WGe3O8 (C2)

This crystal was built from TeSi3O8 (C2; itself made from SiO2 by substitution) by replacing Te by W, then replacing Si by Ge.

Method
GPAW relaxed the cell in PBEsol, with GPAW's PBE PAW data sets, plane waves to 800 eV, Gaussian smearing of 0.02 eV. That geometry also served for the hybrid HSEsol (VASP) and r2SCAN (VASP).

Computing times, on virtual CPUs of a shared server
Method | k-points | One run
PBEsol (GPAW) | 5×5×3 | 5.6 min on 2 CPUs
r2SCAN (VASP) | 5×5×3 | not given
HSEsol (VASP) | 3×3×2 | not given
One run is the wall time to compute the 12-atom cell from scratch, at fixed geometry with those k-points, plus any analysis of its bands, orbitals and charges, which differs between methods.

Spin-orbit coupling is left out of the properties listed below, though the crystal holds W.

Structure
The crystal is monoclinic (C2). Its primitive cell in fractional coordinates:
a, b, c = 5.025, 5.025, 8.041 Å; α, β, γ = 87.56°, 87.56°, 75.27°
O 0.8403 0.8001 0.0406
O 0.0664 0.3214 0.6133
O 0.6786 0.9336 0.3867
O 0.3194 0.6396 0.8154
O 0.1999 0.1597 0.9594
O 0.3604 0.6806 0.1846
O 0.6349 0.115 0.6977
O 0.885 0.3651 0.3023
Ge 0.6984 0.6936 0.2297
Ge 0.1861 0.8139 0
Ge 0.3064 0.3016 0.7703
W 0.8242 0.1758 0.5

Stability
At 0 K, local-orbital LDA in the program SIESTA finds no imaginary vibration at the zone centre.

Properties
Property | PBEsol | HSEsol | r2SCAN
Band gap (eV) | 0.69 | 2.17 | 1.22
Formation energy (eV/atom) | −1.531 | n/a | n/a
Volume per atom (Å³) | 16.34 | n/a | n/a
Harmonic-mean electron mass (m_e) | 0.838 | n/a | 0.723

In PBEsol the gap is indirect; the valence edge is mainly W d; the conduction edge is mainly Ge s, W d, O p and O s. Local-orbital LDA in the program SIESTA disagrees on the volume per atom, giving 14.04 Å³. PBE in the program VASP disagrees on the volume per atom, giving 17.70 Å³. The machine-learned potential SevenNet-l3i5 has no result, as it relaxes the parent to another structure.